Relaxed structures: SbTaS2Se2

The amount of I in SbTaS2Se2 was varied, by putting it in place of one S atom in cells of 24 and 12 atoms. In each cell the atoms and the lattice relaxed.

I substituting for S in SbTaS2Se2 (P-6m2), 12.5% I, relaxed in PBE+D3(BJ) (VASP):
{"group": "P3m1", "cell": {"a": 7.008, "c": 12.91}, "sites": [["I", "1a", 0, 0, 0.1594], ["S", "1a", 0, 0, 0.8482], ["S", "3d", 0.0078, 0.5039, 0.859], ["S", "3d", 0.5102, 0.0205, 0.1317], ["Sb", "1b", "1/3", "2/3", 0.036], ["Sb", "3d", 0.3384, 0.1692, 0.9762], ["Se", "1b", "1/3", "2/3", 0.3728], ["Se", "1b", "1/3", "2/3", 0.6354], ["Se", "3d", 0.3349, 0.1675, 0.6323], ["Se", "3d", 0.3358, 0.1679, 0.3773], ["Ta", "1a", 0, 0, 0.5054], ["Ta", "3d", 0.0067, 0.5034, 0.5045]]}

I substituting for S in SbTaS2Se2 (P-6m2), 25% I, relaxed in PBE+D3(BJ) (VASP):
12
Lattice="3.5148 0 0 -1.7574 3.0439 0 0 0 25.8668" pbc="T T T"
I 1.757 1.015 1.999
Se 0 2.029 5.201
Ta 1.757 1.015 6.866
Se 0 2.029 8.509
S 1.757 1.015 11.296
Sb 0 2.029 13.014
S 1.757 1.015 14.733
Se 0 2.029 17.514
Ta 1.757 1.015 19.155
Se 0 2.029 20.82
S 1.757 1.015 23.685
Sb 0 2.029 25.342
